Relaxed structures: CsNaLiTaS4

Hydrostatic pressure was applied to CsNaLiTaS4. The atoms and the lattice relaxed at each pressure.

CsNaLiTaS4 (I-4), relaxed in r2SCAN (our DFT code):
{"group": "I-4", "cell": {"a": 7.05, "c": 8.974}, "sites": [["Cs", "2a", 0, 0, 0], ["Li", "2c", 0, 0.5, 0.25], ["Na", "2d", 0, 0.5, 0.75], ["S", "8g", 0.1662, 0.2024, 0.351], ["Ta", "2b", 0, 0, 0.5]]}

CsNaLiTaS4 (I-4), relaxed in AM05 (VASP):
{"group": "I-4", "cell": {"a": 7.043, "c": 8.997}, "sites": [["Cs", "2a", 0, 0, 0], ["Li", "2c", 0, 0.5, 0.25], ["Na", "2d", 0, 0.5, 0.75], ["S", "8g", 0.1651, 0.2031, 0.3518], ["Ta", "2b", 0, 0, 0.5]]}

CsNaLiTaS4 (I-4), relaxed in vdW-DF3-opt2 (Quantum ESPRESSO):
{"group": "I-4", "cell": {"a": 7.005, "c": 8.839}, "sites": [["Cs", "2a", 0, 0, 0], ["Li", "2c", 0, 0.5, 0.25], ["Na", "2d", 0, 0.5, 0.75], ["S", "8g", 0.168, 0.2045, 0.3487], ["Ta", "2b", 0, 0, 0.5]]}

CsNaLiTaS4 (I-4), relaxed in r2SCAN+D3(BJ)+SOC (our DFT code):
{"group": "I-4", "cell": {"a": 7.001, "c": 8.849}, "sites": [["Cs", "2a", 0, 0, 0], ["Li", "2c", 0, 0.5, 0.25], ["Na", "2d", 0, 0.5, 0.75], ["S", "8g", 0.1676, 0.2033, 0.3495], ["Ta", "2b", 0, 0, 0.5]]}

CsNaLiTaS4 (I-4), relaxed in SCAN0 (VASP):
{"group": "I-4", "cell": {"a": 7.011, "c": 8.914}, "sites": [["Cs", "2a", 0, 0, 0], ["Li", "2c", 0, 0.5, 0.25], ["Na", "2d", 0, 0.5, 0.75], ["S", "8g", 0.1656, 0.2022, 0.3513], ["Ta", "2b", 0, 0, 0.5]]}

CsNaLiTaS4 (I-4), relaxed in rev-vdW-DF2 (CP2K):
{"group": "I-4", "cell": {"a": 7.07, "c": 8.922}, "sites": [["Cs", "2a", 0, 0, 0], ["Li", "2c", 0, 0.5, 0.25], ["Na", "2d", 0, 0.5, 0.75], ["S", "8g", 0.1667, 0.203, 0.3499], ["Ta", "2b", 0, 0, 0.5]]}

CsNaLiTaS4 (I-4), at 1 GPa, relaxed in r2SCAN (our DFT code):
{"group": "I-4", "cell": {"a": 6.984, "c": 8.803}, "sites": [["Cs", "2a", 0, 0, 0], ["Li", "2c", 0, 0.5, 0.25], ["Na", "2d", 0, 0.5, 0.75], ["S", "8g", 0.1681, 0.2037, 0.3488], ["Ta", "2b", 0, 0, 0.5]]}

CsNaLiTaS4 (I-4), at 1 GPa, relaxed in PBEsol (our DFT code):
{"group": "I-4", "cell": {"a": 6.922, "c": 8.638}, "sites": [["Cs", "2a", 0, 0, 0], ["Li", "2c", 0, 0.5, 0.25], ["Na", "2d", 0, 0.5, 0.75], ["S", "8g", 0.1691, 0.2057, 0.3465], ["Ta", "2b", 0, 0, 0.5]]}

CsNaLiTaS4 (I-4), at 1 GPa, relaxed in AM05 (VASP):
{"group": "I-4", "cell": {"a": 6.973, "c": 8.786}, "sites": [["Cs", "2a", 0, 0, 0], ["Li", "2c", 0, 0.5, 0.25], ["Na", "2d", 0, 0.5, 0.75], ["S", "8g", 0.1673, 0.2044, 0.349], ["Ta", "2b", 0, 0, 0.5]]}

CsNaLiTaS4 (I-4), at 1 GPa, relaxed in vdW-DF3-opt2 (Quantum ESPRESSO):
{"group": "I-4", "cell": {"a": 6.943, "c": 8.674}, "sites": [["Cs", "2a", 0, 0, 0], ["Li", "2c", 0, 0.5, 0.25], ["Na", "2d", 0, 0.5, 0.75], ["S", "8g", 0.1698, 0.2058, 0.3466], ["Ta", "2b", 0, 0, 0.5]]}

CsNaLiTaS4 (I-4), at 1 GPa, relaxed in r2SCAN+D3(BJ)+SOC (our DFT code):
{"group": "I-4", "cell": {"a": 6.94, "c": 8.694}, "sites": [["Cs", "2a", 0, 0, 0], ["Li", "2c", 0, 0.5, 0.25], ["Na", "2d", 0, 0.5, 0.75], ["S", "8g", 0.1694, 0.2046, 0.3475], ["Ta", "2b", 0, 0, 0.5]]}

CsNaLiTaS4 (I-4), at 1 GPa, relaxed in SCAN0 (VASP):
{"group": "I-4", "cell": {"a": 6.95, "c": 8.751}, "sites": [["Cs", "2a", 0, 0, 0], ["Li", "2c", 0, 0.5, 0.25], ["Na", "2d", 0, 0.5, 0.75], ["S", "8g", 0.1678, 0.2031, 0.3492], ["Ta", "2b", 0, 0, 0.5]]}

CsNaLiTaS4 (I-4), at 1 GPa, relaxed in HSE06 (our DFT code):
{"group": "I-4", "cell": {"a": 6.978, "c": 8.858}, "sites": [["Cs", "2a", 0, 0, 0], ["Li", "2c", 0, 0.5, 0.25], ["Na", "2d", 0, 0.5, 0.75], ["S", "8g", 0.167, 0.2042, 0.3499], ["Ta", "2b", 0, 0, 0.5]]}

CsNaLiTaS4 (I-4), at 1 GPa, relaxed in rev-vdW-DF2 (CP2K):
{"group": "I-4", "cell": {"a": 7.003, "c": 8.756}, "sites": [["Cs", "2a", 0, 0, 0], ["Li", "2c", 0, 0.5, 0.25], ["Na", "2d", 0, 0.5, 0.75], ["S", "8g", 0.1686, 0.2045, 0.3477], ["Ta", "2b", 0, 0, 0.5]]}

CsNaLiTaS4 (I-4), at 2 GPa, relaxed in r2SCAN (our DFT code):
{"group": "I-4", "cell": {"a": 6.928, "c": 8.664}, "sites": [["Cs", "2a", 0, 0, 0], ["Li", "2c", 0, 0.5, 0.25], ["Na", "2d", 0, 0.5, 0.75], ["S", "8g", 0.1698, 0.2049, 0.347], ["Ta", "2b", 0, 0, 0.5]]}

CsNaLiTaS4 (I-4), at 2 GPa, relaxed in PBEsol (our DFT code):
{"group": "I-4", "cell": {"a": 6.867, "c": 8.498}, "sites": [["Cs", "2a", 0, 0, 0], ["Li", "2c", 0, 0.5, 0.25], ["Na", "2d", 0, 0.5, 0.75], ["S", "8g", 0.1708, 0.2069, 0.3447], ["Ta", "2b", 0, 0, 0.5]]}

CsNaLiTaS4 (I-4), at 2 GPa, relaxed in AM05 (VASP):
{"group": "I-4", "cell": {"a": 6.913, "c": 8.623}, "sites": [["Cs", "2a", 0, 0, 0], ["Li", "2c", 0, 0.5, 0.25], ["Na", "2d", 0, 0.5, 0.75], ["S", "8g", 0.1692, 0.2056, 0.3468], ["Ta", "2b", 0, 0, 0.5]]}

CsNaLiTaS4 (I-4), at 2 GPa, relaxed in vdW-DF3-opt2 (Quantum ESPRESSO):
{"group": "I-4", "cell": {"a": 6.888, "c": 8.54}, "sites": [["Cs", "2a", 0, 0, 0], ["Li", "2c", 0, 0.5, 0.25], ["Na", "2d", 0, 0.5, 0.75], ["S", "8g", 0.1715, 0.2071, 0.3449], ["Ta", "2b", 0, 0, 0.5]]}

CsNaLiTaS4 (I-4), at 2 GPa, relaxed in r2SCAN+D3(BJ)+SOC (our DFT code):
{"group": "I-4", "cell": {"a": 6.886, "c": 8.564}, "sites": [["Cs", "2a", 0, 0, 0], ["Li", "2c", 0, 0.5, 0.25], ["Na", "2d", 0, 0.5, 0.75], ["S", "8g", 0.1709, 0.2058, 0.3459], ["Ta", "2b", 0, 0, 0.5]]}

CsNaLiTaS4 (I-4), at 2 GPa, relaxed in SCAN0 (VASP):
{"group": "I-4", "cell": {"a": 6.897, "c": 8.626}, "sites": [["Cs", "2a", 0, 0, 0], ["Li", "2c", 0, 0.5, 0.25], ["Na", "2d", 0, 0.5, 0.75], ["S", "8g", 0.1699, 0.2037, 0.3476], ["Ta", "2b", 0, 0, 0.5]]}

CsNaLiTaS4 (I-4), at 2 GPa, relaxed in HSE06 (our DFT code):
{"group": "I-4", "cell": {"a": 6.921, "c": 8.701}, "sites": [["Cs", "2a", 0, 0, 0], ["Li", "2c", 0, 0.5, 0.25], ["Na", "2d", 0, 0.5, 0.75], ["S", "8g", 0.1688, 0.2054, 0.3478], ["Ta", "2b", 0, 0, 0.5]]}

CsNaLiTaS4 (I-4), at 2 GPa, relaxed in rev-vdW-DF2 (CP2K):
{"group": "I-4", "cell": {"a": 6.946, "c": 8.619}, "sites": [["Cs", "2a", 0, 0, 0], ["Li", "2c", 0, 0.5, 0.25], ["Na", "2d", 0, 0.5, 0.75], ["S", "8g", 0.1702, 0.2057, 0.346], ["Ta", "2b", 0, 0, 0.5]]}

CsNaLiTaS4 (I-4), at 3 GPa, relaxed in r2SCAN (our DFT code):
{"group": "I-4", "cell": {"a": 6.879, "c": 8.545}, "sites": [["Cs", "2a", 0, 0, 0], ["Li", "2c", 0, 0.5, 0.25], ["Na", "2d", 0, 0.5, 0.75], ["S", "8g", 0.1712, 0.206, 0.3455], ["Ta", "2b", 0, 0, 0.5]]}

CsNaLiTaS4 (I-4), at 3 GPa, relaxed in PBEsol (our DFT code):
{"group": "I-4", "cell": {"a": 6.819, "c": 8.379}, "sites": [["Cs", "2a", 0, 0, 0], ["Li", "2c", 0, 0.5, 0.25], ["Na", "2d", 0, 0.5, 0.75], ["S", "8g", 0.1724, 0.208, 0.3432], ["Ta", "2b", 0, 0, 0.5]]}

CsNaLiTaS4 (I-4), at 3 GPa, relaxed in AM05 (VASP):
{"group": "I-4", "cell": {"a": 6.86, "c": 8.486}, "sites": [["Cs", "2a", 0, 0, 0], ["Li", "2c", 0, 0.5, 0.25], ["Na", "2d", 0, 0.5, 0.75], ["S", "8g", 0.1708, 0.2068, 0.3451], ["Ta", "2b", 0, 0, 0.5]]}

CsNaLiTaS4 (I-4), at 3 GPa, relaxed in vdW-DF3-opt2 (Quantum ESPRESSO):
{"group": "I-4", "cell": {"a": 6.841, "c": 8.424}, "sites": [["Cs", "2a", 0, 0, 0], ["Li", "2c", 0, 0.5, 0.25], ["Na", "2d", 0, 0.5, 0.75], ["S", "8g", 0.1729, 0.2082, 0.3435], ["Ta", "2b", 0, 0, 0.5]]}

CsNaLiTaS4 (I-4), at 3 GPa, relaxed in r2SCAN+D3(BJ)+SOC (our DFT code):
{"group": "I-4", "cell": {"a": 6.84, "c": 8.453}, "sites": [["Cs", "2a", 0, 0, 0], ["Li", "2c", 0, 0.5, 0.25], ["Na", "2d", 0, 0.5, 0.75], ["S", "8g", 0.1723, 0.2069, 0.3445], ["Ta", "2b", 0, 0, 0.5]]}

CsNaLiTaS4 (I-4), at 3 GPa, relaxed in SCAN0 (VASP):
{"group": "I-4", "cell": {"a": 6.85, "c": 8.505}, "sites": [["Cs", "2a", 0, 0, 0], ["Li", "2c", 0, 0.5, 0.25], ["Na", "2d", 0, 0.5, 0.75], ["S", "8g", 0.1711, 0.2049, 0.346], ["Ta", "2b", 0, 0, 0.5]]}

CsNaLiTaS4 (I-4), at 3 GPa, relaxed in HSE06 (our DFT code):
{"group": "I-4", "cell": {"a": 6.871, "c": 8.571}, "sites": [["Cs", "2a", 0, 0, 0], ["Li", "2c", 0, 0.5, 0.25], ["Na", "2d", 0, 0.5, 0.75], ["S", "8g", 0.1703, 0.2064, 0.3461], ["Ta", "2b", 0, 0, 0.5]]}

CsNaLiTaS4 (I-4), at 3 GPa, relaxed in rev-vdW-DF2 (CP2K):
{"group": "I-4", "cell": {"a": 6.897, "c": 8.5}, "sites": [["Cs", "2a", 0, 0, 0], ["Li", "2c", 0, 0.5, 0.25], ["Na", "2d", 0, 0.5, 0.75], ["S", "8g", 0.1716, 0.2069, 0.3446], ["Ta", "2b", 0, 0, 0.5]]}

CsNaLiTaS4 (I-4), at 4 GPa, relaxed in r2SCAN (our DFT code):
{"group": "I-4", "cell": {"a": 6.834, "c": 8.441}, "sites": [["Cs", "2a", 0, 0, 0], ["Li", "2c", 0, 0.5, 0.25], ["Na", "2d", 0, 0.5, 0.75], ["S", "8g", 0.1725, 0.207, 0.3443], ["Ta", "2b", 0, 0, 0.5]]}

CsNaLiTaS4 (I-4), at 4 GPa, relaxed in PBEsol (our DFT code):
{"group": "I-4", "cell": {"a": 6.775, "c": 8.275}, "sites": [["Cs", "2a", 0, 0, 0], ["Li", "2c", 0, 0.5, 0.25], ["Na", "2d", 0, 0.5, 0.75], ["S", "8g", 0.1738, 0.2091, 0.342], ["Ta", "2b", 0, 0, 0.5]]}

CsNaLiTaS4 (I-4), at 4 GPa, relaxed in AM05 (VASP):
{"group": "I-4", "cell": {"a": 6.814, "c": 8.37}, "sites": [["Cs", "2a", 0, 0, 0], ["Li", "2c", 0, 0.5, 0.25], ["Na", "2d", 0, 0.5, 0.75], ["S", "8g", 0.1723, 0.2079, 0.3437], ["Ta", "2b", 0, 0, 0.5]]}

CsNaLiTaS4 (I-4), at 4 GPa, relaxed in vdW-DF3-opt2 (Quantum ESPRESSO):
{"group": "I-4", "cell": {"a": 6.799, "c": 8.321}, "sites": [["Cs", "2a", 0, 0, 0], ["Li", "2c", 0, 0.5, 0.25], ["Na", "2d", 0, 0.5, 0.75], ["S", "8g", 0.1742, 0.2093, 0.3423], ["Ta", "2b", 0, 0, 0.5]]}

CsNaLiTaS4 (I-4), at 4 GPa, relaxed in r2SCAN+D3(BJ)+SOC (our DFT code):
{"group": "I-4", "cell": {"a": 6.798, "c": 8.355}, "sites": [["Cs", "2a", 0, 0, 0], ["Li", "2c", 0, 0.5, 0.25], ["Na", "2d", 0, 0.5, 0.75], ["S", "8g", 0.1736, 0.2079, 0.3434], ["Ta", "2b", 0, 0, 0.5]]}

CsNaLiTaS4 (I-4), at 4 GPa, relaxed in SCAN0 (VASP):
{"group": "I-4", "cell": {"a": 6.803, "c": 8.42}, "sites": [["Cs", "2a", 0, 0, 0], ["Li", "2c", 0, 0.5, 0.25], ["Na", "2d", 0, 0.5, 0.75], ["S", "8g", 0.1721, 0.2062, 0.345], ["Ta", "2b", 0, 0, 0.5]]}

CsNaLiTaS4 (I-4), at 4 GPa, relaxed in HSE06 (our DFT code):
{"group": "I-4", "cell": {"a": 6.827, "c": 8.459}, "sites": [["Cs", "2a", 0, 0, 0], ["Li", "2c", 0, 0.5, 0.25], ["Na", "2d", 0, 0.5, 0.75], ["S", "8g", 0.1717, 0.2074, 0.3447], ["Ta", "2b", 0, 0, 0.5]]}

CsNaLiTaS4 (I-4), at 4 GPa, relaxed in rev-vdW-DF2 (CP2K):
{"group": "I-4", "cell": {"a": 6.853, "c": 8.396}, "sites": [["Cs", "2a", 0, 0, 0], ["Li", "2c", 0, 0.5, 0.25], ["Na", "2d", 0, 0.5, 0.75], ["S", "8g", 0.1729, 0.2079, 0.3434], ["Ta", "2b", 0, 0, 0.5]]}
